Computed properties of Ir7In (Fm-3m)

Ir7In was modelled from Pt7In (Fm-3m) by replacing Pt by Ir.

Structure relaxed by r2SCAN in the program VASP. Also run on that structure: PBEsol+SOC (VASP). Relaxed separately: PBEsol (VASP) and the machine-learned potential MACE-MPA-0.

Computing times, on virtual CPUs of a shared Intel Xeon server
Method | k-points | One run
r2SCAN (VASP) | 8×8×8 | 92 s on 4 CPUs
PBEsol (VASP) | 8×8×8 | 58 s on 1 CPU
PBEsol+SOC (VASP) | 8×8×8 | 2.3 min on 2 CPUs
rSCAN (VASP) | 8×8×8 | 3.4 min on 2 CPUs
TASK (VASP) | 8×8×8 | 15 min on 2 CPUs
N12-SX (VASP) | 6×6×6 | 14 min on 8 CPUs
HSE06 (VASP) | 6×6×6 | 16 min on 16 CPUs
MACE-MPA-0 | n/a | under 1 s on 1 CPU
One run is the wall time to compute the 8-atom cell from scratch, at fixed geometry with those k-points, plus any analysis of its bands, orbitals and charges, which differs between methods. N12-SX (VASP) takes its exact exchange from every second k-point along each axis. HSE06 (VASP) takes its exact exchange from every second k-point along each axis.

The density of states is a broadened average over interpolated bands, and can be 20% or more from the value at the Fermi level itself.

{"space_group": "Fm-3m (No. 225)", "abc_angstrom": [7.8, 7.8, 7.8], "angles": [90, 90, 90], "sites": [["In", "4b", 0, 0, 0.5], ["Ir", "4a", 0, 0, 0], ["Ir", "24d", 0, 0.25, 0.25]]}

Property | r2SCAN | PBEsol | PBEsol+SOC | MACE-MPA-0
Formation energy (eV/atom) | 0.010 | 0.045 | n/a | 0.047
Volume per atom (Å³) | 14.83 | 14.60 | n/a | 14.94
Bulk modulus (GPa) | 327 | 337 | n/a | 334
Density of states at E_F (states/eV per atom) | 0.71 | 0.78 | 0.91 | n/a
Shear modulus (GPa) | 176 | 179 | n/a | 163
Debye temperature from elasticity (K) | 396 | 398 | n/a | 382
Highest phonon at Γ (cm⁻¹) | n/a | 234 | n/a | 198

It has no band gap in r2SCAN, and the states at the Fermi level are mainly Ir d. It has none in N12-SX or HSE06 either. With 10×10×10 k-points in place of 8×8×8, r2SCAN gives a density of states at E_F of 0.81 states/eV per atom. The tight-binding model GFN1-xTB has no result, as it failed a test of convergence.

At 0 K, PBEsol finds no imaginary vibration at the zone centre.